Relaxed structures: RuSn

Films of RuSn with (110) faces were cut to different thicknesses. Each has the bulk's composition, and bare surfaces. The in-plane lattice was held at the bulk's, and all atoms relaxed.

RuSn (Pm-3m), relaxed in r2SCAN:
{"group": "Pm-3m", "cell": {"a": 3.207}, "sites": [["Ru", "1a", 0, 0, 0], ["Sn", "1b", 0.5, 0.5, 0.5]]}

RuSn (Pm-3m), relaxed in PBEsol:
{"group": "Pm-3m", "cell": {"a": 3.197}, "sites": [["Ru", "1a", 0, 0, 0], ["Sn", "1b", 0.5, 0.5, 0.5]]}

RuSn (Pm-3m), relaxed in r2SCAN+SOC:
{"group": "Pm-3m", "cell": {"a": 3.207}, "sites": [["Ru", "1a", 0, 0, 0], ["Sn", "1b", 0.5, 0.5, 0.5]]}

The (110) surface of RuSn (Pm-3m), 4.5 Å film, relaxed in r2SCAN:
4
Lattice="3.2066 0 0 0 4.5348 0 0 0 15.2608" pbc="T T F"
Sn 1.603 0 6.408
Ru 0 2.267 6.614
Ru 0 0 8.647
Sn 1.603 2.267 8.853

The (110) surface of RuSn (Pm-3m), 4.5 Å film, relaxed in PBEsol:
4
Lattice="3.1972 0 0 0 4.5216 0 0 0 15.2608" pbc="T T F"
Sn 1.599 0 6.402
Ru 0 2.261 6.625
Ru 0 0 8.636
Sn 1.599 2.261 8.858

The (110) surface of RuSn (Pm-3m), 4.5 Å film, relaxed in r2SCAN+SOC:
4
Lattice="3.2066 0 0 0 4.5349 0 0 0 15.2608" pbc="T T F"
Sn 1.603 0 6.407
Ru 0 2.267 6.614
Ru 0 0 8.647
Sn 1.603 2.267 8.854

The (110) surface of RuSn (Pm-3m), 9.0 Å film, relaxed in r2SCAN:
8
Lattice="3.2066 0 0 0 4.5348 0 0 0 19.7823" pbc="T T F"
Sn 1.603 0 6.362
Ru 0 2.267 6.655
Ru 0 0 8.819
Sn 1.603 2.267 8.765
Sn 1.603 0 11.018
Ru 0 2.267 10.964
Ru 0 0 13.128
Sn 1.603 2.267 13.42

The (110) surface of RuSn (Pm-3m), 9.0 Å film, relaxed in PBEsol:
8
Lattice="3.1972 0 0 0 4.5216 0 0 0 19.7823" pbc="T T F"
Sn 1.599 0 6.376
Ru 0 2.261 6.668
Ru 0 0 8.822
Sn 1.599 2.261 8.771
Sn 1.599 0 11.012
Ru 0 2.261 10.961
Ru 0 0 13.114
Sn 1.599 2.261 13.406

The (110) surface of RuSn (Pm-3m), 9.0 Å film, relaxed in r2SCAN+SOC:
8
Lattice="3.2066 0 0 0 4.5349 0 0 0 19.7823" pbc="T T F"
Sn 1.603 0 6.362
Ru 0 2.267 6.655
Ru 0 0 8.817
Sn 1.603 2.267 8.766
Sn 1.603 0 11.017
Ru 0 2.267 10.965
Ru 0 0 13.128
Sn 1.603 2.267 13.42

The (110) surface of RuSn (Pm-3m), 13.6 Å film, relaxed in r2SCAN:
12
Lattice="3.2066 0 0 0 4.5348 0 0 0 24.3039" pbc="T T F"
Sn 1.603 0 6.339
Ru 0 2.267 6.657
Ru 0 0 8.829
Sn 1.603 2.267 8.757
Sn 1.603 0 11.016
Ru 0 2.267 11.039
Ru 0 0 13.265
Sn 1.603 2.267 13.288
Sn 1.603 0 15.547
Ru 0 2.267 15.475
Ru 0 0 17.647
Sn 1.603 2.267 17.965

The (110) surface of RuSn (Pm-3m), 13.6 Å film, relaxed in PBEsol:
12
Lattice="3.1972 0 0 0 4.5216 0 0 0 24.3039" pbc="T T F"
Sn 1.599 0 6.372
Ru 0 2.261 6.665
Ru 0 0 8.815
Sn 1.599 2.261 8.77
Sn 1.599 0 11.018
Ru 0 2.261 11.031
Ru 0 0 13.272
Sn 1.599 2.261 13.286
Sn 1.599 0 15.534
Ru 0 2.261 15.489
Ru 0 0 17.639
Sn 1.599 2.261 17.932

The (110) surface of RuSn (Pm-3m), 13.6 Å film, relaxed in r2SCAN+SOC:
12
Lattice="3.2066 0 0 0 4.5349 0 0 0 24.3039" pbc="T T F"
Sn 1.603 0 6.343
Ru 0 2.267 6.655
Ru 0 0 8.825
Sn 1.603 2.267 8.758
Sn 1.603 0 11.016
Ru 0 2.267 11.037
Ru 0 0 13.267
Sn 1.603 2.267 13.288
Sn 1.603 0 15.546
Ru 0 2.267 15.478
Ru 0 0 17.649
Sn 1.603 2.267 17.961

The (110) surface of RuSn (Pm-3m), 18.1 Å film, relaxed in r2SCAN:
16
Lattice="3.2066 0 0 0 4.5348 0 0 0 28.8254" pbc="T T F"
Sn 1.603 0 6.315
Ru 0 2.267 6.659
Ru 0 0 8.832
Sn 1.603 2.267 8.75
Sn 1.603 0 11.009
Ru 0 2.267 11.046
Ru 0 0 13.287
Sn 1.603 2.267 13.278
Sn 1.603 0 15.547
Ru 0 2.267 15.538
Ru 0 0 17.779
Sn 1.603 2.267 17.817
Ru 0 2.267 19.993
Sn 1.603 0 20.075
Ru 0 0 22.167
Sn 1.603 2.267 22.511

The (110) surface of RuSn (Pm-3m), 18.1 Å film, relaxed in PBEsol:
16
Lattice="3.1972 0 0 0 4.5216 0 0 0 28.8254" pbc="T T F"
Sn 1.599 0 6.351
Ru 0 2.261 6.684
Ru 0 0 8.842
Sn 1.599 2.261 8.772
Sn 1.599 0 11.019
Ru 0 2.261 11.058
Ru 0 0 13.293
Sn 1.599 2.261 13.282
Sn 1.599 0 15.543
Ru 0 2.261 15.532
Ru 0 0 17.768
Sn 1.599 2.261 17.806
Ru 0 2.261 19.983
Sn 1.599 0 20.053
Ru 0 0 22.142
Sn 1.599 2.261 22.475

The (110) surface of RuSn (Pm-3m), 18.1 Å film, relaxed in r2SCAN+SOC:
16
Lattice="3.2066 0 0 0 4.5349 0 0 0 28.8254" pbc="T T F"
Sn 1.603 0 6.325
Ru 0 2.267 6.658
Ru 0 0 8.829
Sn 1.603 2.267 8.754
Sn 1.603 0 11.01
Ru 0 2.267 11.047
Ru 0 0 13.288
Sn 1.603 2.267 13.279
Sn 1.603 0 15.546
Ru 0 2.267 15.537
Ru 0 0 17.779
Sn 1.603 2.267 17.815
Ru 0 2.267 19.996
Sn 1.603 0 20.071
Ru 0 0 22.167
Sn 1.603 2.267 22.5
